BaPbO2 (Pma2)

The starting structure is that of PbO (Pbcm), with half of the Pb replaced by Ba in one ordered arrangement.

Structure relaxed by rev-vdW-DF2 in the program VASP. Also run on that structure: the hybrid HSE06@PBE (GPAW).

Computing times, on virtual CPUs of a shared server
Method | k-points | One run
rev-vdW-DF2 (VASP) | 5×4×4 | not given
revTPSS (VASP) | 5×4×4 | not given
HSE06@PBE (GPAW) | 3×3×3 | 86 s on 4 CPUs
One run is the wall time to compute the 8-atom cell from scratch, at fixed geometry with those k-points, plus any analysis of its bands, orbitals and charges, which differs between methods.

A machine-learned potential finds that this structure, once disturbed, distorts and gains at least 20 meV per atom. Spin-orbit coupling is left out of the properties listed below, though the crystal holds Pb. In rev-vdW-DF2, the valence edge lies off the points of symmetry and was only roughly located, which at times puts the hole mass 10% or more off.

Property | Method and value
Band gap (eV) | rev-vdW-DF2 gives 1.75, HSE06@PBE gives 2.55
Formation energy (eV/atom) | rev-vdW-DF2 gives −2.054
Volume per atom (Å³) | rev-vdW-DF2 gives 19.98
Harmonic-mean hole mass (m_e) | rev-vdW-DF2 gives 0.45

In rev-vdW-DF2 the gap is direct; the valence edge is mainly O p and Pb s; the conduction edge is mainly Pb p.

Orthorhombic, Pma2 (No. 28), with a = 5.242 Å, b = 5.592 Å, c = 5.454 Å
O 2c (3/4, 0.245, 0.187), 2c (1/4, 0.334, 0.771)
Ba 2c (1/4, 0.251, 0.267)
Pb 2c (1/4, 0.736, 0.776)

Ba has 6 O at 2.66 to 2.86 Å; Pb has 4 O at 2.24 to 2.65 Å.